Relaxed structures: HfZrRu2Sb2

Films of HfZrRu2Sb2 with (11-20) faces were cut to different thicknesses. Each has the bulk's composition, and bare surfaces. Indices refer to the conventional cell of the ordered crystal (R3m). On the cubic axes of the simpler crystal in which Zr and Hf aren't told apart, (11-20) is of the type {110}. The in-plane lattice was held at the bulk's, and all atoms relaxed.

The (11-20) surface of HfZrRu2Sb2 (R3m), 4.4 Å film, relaxed in PBEsol (Quantum ESPRESSO):
12
Lattice="7.6695 0.0007 0 -2.5539 7.2266 0 0 0 15.2115" pbc="T T F"
Sb 3.864 5.327 6.347
Sb 1.196 1.925 6.369
Ru 6.461 0.818 6.572
Zr 6.279 3.656 6.685
Hf 1.39 7.197 6.663
Ru 1.272 4.566 6.842
Ru 2.548 0.953 8.369
Zr 7.556 0.043 8.527
Hf 2.667 3.584 8.548
Ru 5.184 4.431 8.639
Sb -0.081 5.538 8.842
Sb 5.141 1.714 8.865

The (11-20) surface of HfZrRu2Sb2 (R3m), 6.6 Å film, relaxed in PBEsol (Quantum ESPRESSO) (doubtful: the cell's symmetry or starting geometry may have kept it from a lower structure):
18
Lattice="7.6695 0.0007 0 -2.5539 7.2266 0 0 0 17.423" pbc="T T F"
Sb 3.836 5.416 6.425
Sb 1.272 1.816 6.465
Ru 6.402 0.891 6.599
Zr 6.378 3.621 6.597
Ru 1.304 4.507 6.605
Hf 1.312 7.206 6.647
Zr 7.582 0.039 8.712
Ru 2.614 0.873 8.712
Sb 5.097 1.834 8.712
Hf 2.5 3.68 8.712
Ru 5.16 4.478 8.712
Sb -0.024 5.423 8.712
Ru 6.402 0.891 10.824
Zr 6.378 3.621 10.826
Ru 1.304 4.507 10.818
Hf 1.312 7.206 10.776
Sb 1.272 1.816 10.958
Sb 3.836 5.416 10.998

The (11-20) surface of HfZrRu2Sb2 (R3m), 8.8 Å film, relaxed in PBEsol (Quantum ESPRESSO):
24
Lattice="7.6695 0.0007 0 -2.5539 7.2266 0 0 0 19.6345" pbc="T T F"
Sb 3.886 5.362 6.353
Sb 1.197 1.88 6.549
Ru 6.385 0.876 6.581
Zr 6.358 3.653 6.6
Ru 1.317 4.531 6.661
Hf 1.428 7.118 6.698
Ru 2.551 0.919 8.572
Sb 5.111 1.832 8.747
Hf 2.546 3.684 8.735
Ru 5.131 4.493 8.675
Zr 5.032 7.217 8.668
Sb -0.022 5.413 8.803
Sb 1.255 1.8 10.831
Hf 3.823 0.07 10.9
Sb 3.834 5.445 10.888
Ru 6.408 0.88 10.96
Zr 6.309 3.604 10.967
Ru 1.274 4.533 11.063
Hf 2.705 3.505 12.937
Zr 7.634 0.039 13.034
Ru 2.594 0.918 12.973
Ru 5.108 4.489 13.054
Sb -0.08 5.493 13.086
Sb 5.163 1.749 13.281
